Relaxed structures: Rh3GeBi2

Films of Rh3GeBi2 with (100) faces were cut to different thicknesses. Each has the bulk's composition, and bare surfaces. Indices refer to the conventional cell of the ordered crystal (Cmc21). The in-plane lattice was held at the bulk's, and all atoms relaxed.

Rh3GeBi2 (Cmc21), relaxed in PBEsol:
{"group": "Cmc2_1", "cell": {"a": 11.622, "b": 6.73, "c": 5.709}, "sites": [["Bi", "8b", 0.1743, 0.169, 0.7121], ["Ge", "4a", 0, 0.2978, 0.3149], ["Rh", "4a", 0, 0.0467, 0.9989], ["Rh", "8b", 0.1249, 0.4595, 0.0258]]}

The (100) surface of Rh3GeBi2 (Cmc21), 5.8 Å film, relaxed in r2SCAN:
12
Lattice="5.7563 0 0 0 6.7707 0 0 0 17.0508" pbc="T T F"
Bi 4.106 2.098 6.473
Bi 1.228 4.672 6.473
Rh 0.14 0.234 7.21
Rh 3.019 6.537 7.21
Ge 1.826 1.451 8.525
Rh 5.737 3.084 8.525
Rh 2.859 3.687 8.525
Ge 4.705 5.319 8.525
Rh 0.14 0.234 9.84
Rh 3.019 6.537 9.84
Bi 4.106 2.098 10.577
Bi 1.228 4.672 10.577

The (100) surface of Rh3GeBi2 (Cmc21), 5.8 Å film, relaxed in PBEsol:
12
Lattice="5.7084 0 0 0 6.73 0 0 0 17.0508" pbc="T T F"
Bi 4.056 2.099 6.48
Bi 1.202 4.631 6.48
Rh 0.143 0.248 7.206
Rh 2.997 6.482 7.206
Ge 1.833 1.44 8.525
Rh 5.694 3.046 8.525
Rh 2.839 3.684 8.525
Ge 4.687 5.29 8.525
Rh 0.143 0.248 9.845
Rh 2.997 6.482 9.845
Bi 4.056 2.099 10.571
Bi 1.202 4.631 10.571

The (100) surface of Rh3GeBi2 (Cmc21), 11.6 Å film, relaxed in r2SCAN:
24
Lattice="5.7563 0 0 0 6.7707 0 0 0 22.8615" pbc="T T F"
Bi 4.102 2.069 6.4
Bi 1.224 4.702 6.4
Rh 0.106 0.209 7.236
Rh 2.984 6.562 7.236
Rh 5.74 3.131 8.422
Rh 2.862 3.64 8.422
Ge 1.771 1.393 8.529
Ge 4.649 5.377 8.529
Rh 0.185 0.245 10.052
Rh 3.063 6.526 10.052
Bi 4.152 2.269 10.493
Bi 1.274 4.502 10.493
Bi 1.274 1.116 12.369
Bi 4.152 5.655 12.369
Rh 3.063 3.14 12.81
Rh 0.185 3.63 12.81
Ge 4.649 1.992 14.333
Ge 1.771 4.779 14.333
Rh 2.862 0.254 14.44
Rh 5.74 6.516 14.44
Rh 2.984 3.177 15.626
Rh 0.106 3.594 15.626
Bi 1.224 1.316 16.461
Bi 4.102 5.454 16.461

The (100) surface of Rh3GeBi2 (Cmc21), 11.6 Å film, relaxed in PBEsol:
24
Lattice="5.7084 0 0 0 6.73 0 0 0 22.8615" pbc="T T F"
Bi 4.05 2.072 6.432
Bi 1.195 4.658 6.432
Rh 0.113 0.224 7.25
Rh 2.967 6.506 7.25
Rh 5.694 3.082 8.445
Rh 2.84 3.648 8.445
Ge 1.784 1.398 8.544
Ge 4.638 5.332 8.544
Rh 0.166 0.246 10.038
Rh 3.02 6.484 10.038
Bi 4.117 2.266 10.521
Bi 1.263 4.464 10.521
Bi 1.263 1.099 12.341
Bi 4.117 5.631 12.341
Rh 3.02 3.119 12.823
Rh 0.166 3.611 12.823
Ge 4.638 1.967 14.317
Ge 1.784 4.763 14.317
Rh 2.84 0.283 14.416
Rh 5.694 6.447 14.416
Rh 2.967 3.141 15.612
Rh 0.113 3.589 15.612
Bi 1.195 1.293 16.429
Bi 4.05 5.437 16.429

The (100) surface of Rh3GeBi2 (Cmc21), 17.4 Å film, relaxed in r2SCAN:
36
Lattice="5.7563 0 0 0 6.7707 0 0 0 28.6723" pbc="T T F"
Bi 4.089 2.078 6.394
Bi 1.211 4.692 6.394
Rh 0.108 0.221 7.199
Rh 2.986 6.55 7.199
Rh 5.734 3.114 8.424
Rh 2.856 3.657 8.424
Ge 1.789 1.405 8.48
Ge 4.667 5.365 8.48
Rh 0.196 0.29 9.985
Rh 3.074 6.481 9.985
Bi 4.113 2.243 10.485
Bi 1.235 4.527 10.485
Bi 1.242 1.145 12.317
Bi 4.12 5.626 12.317
Rh 3.04 3.135 12.848
Rh 0.161 3.636 12.848
Rh 2.887 0.293 14.336
Ge 4.667 2.047 14.336
Ge 1.788 4.723 14.336
Rh 0.009 6.477 14.336
Rh 3.04 3.135 15.824
Rh 0.161 3.636 15.824
Bi 1.242 1.145 16.355
Bi 4.12 5.626 16.355
Bi 4.113 2.243 18.187
Bi 1.235 4.527 18.187
Rh 0.196 0.29 18.687
Rh 3.074 6.481 18.687
Ge 1.789 1.405 20.192
Rh 5.734 3.114 20.248
Rh 2.856 3.657 20.248
Ge 4.667 5.365 20.192
Rh 0.108 0.221 21.474
Rh 2.986 6.55 21.474
Bi 4.089 2.078 22.278
Bi 1.211 4.692 22.278

The (100) surface of Rh3GeBi2 (Cmc21), 17.4 Å film, relaxed in PBEsol:
36
Lattice="5.7084 0 0 0 6.73 0 0 0 28.6723" pbc="T T F"
Bi 4.037 2.079 6.444
Bi 1.183 4.651 6.444
Rh 0.112 0.233 7.233
Rh 2.966 6.497 7.233
Ge 1.794 1.405 8.52
Rh 5.686 3.069 8.465
Rh 2.832 3.66 8.465
Ge 4.648 5.325 8.52
Rh 0.169 0.283 10.002
Rh 3.023 6.447 10.002
Bi 4.08 2.246 10.531
Bi 1.226 4.484 10.531
Bi 1.238 1.126 12.311
Bi 4.092 5.604 12.311
Rh 3.01 3.111 12.873
Rh 0.156 3.619 12.873
Rh 2.864 0.313 14.336
Ge 4.655 2.012 14.336
Ge 1.801 4.718 14.336
Rh 0.01 6.417 14.336
Rh 3.01 3.111 15.799
Rh 0.156 3.619 15.799
Bi 1.238 1.126 16.362
Bi 4.092 5.604 16.362
Bi 4.08 2.246 18.142
Bi 1.226 4.484 18.142
Rh 0.169 0.283 18.67
Rh 3.023 6.447 18.67
Ge 1.794 1.405 20.152
Rh 5.686 3.069 20.207
Rh 2.832 3.66 20.207
Ge 4.648 5.325 20.152
Rh 0.112 0.233 21.439
Rh 2.966 6.497 21.439
Bi 4.037 2.079 22.228
Bi 1.183 4.651 22.228
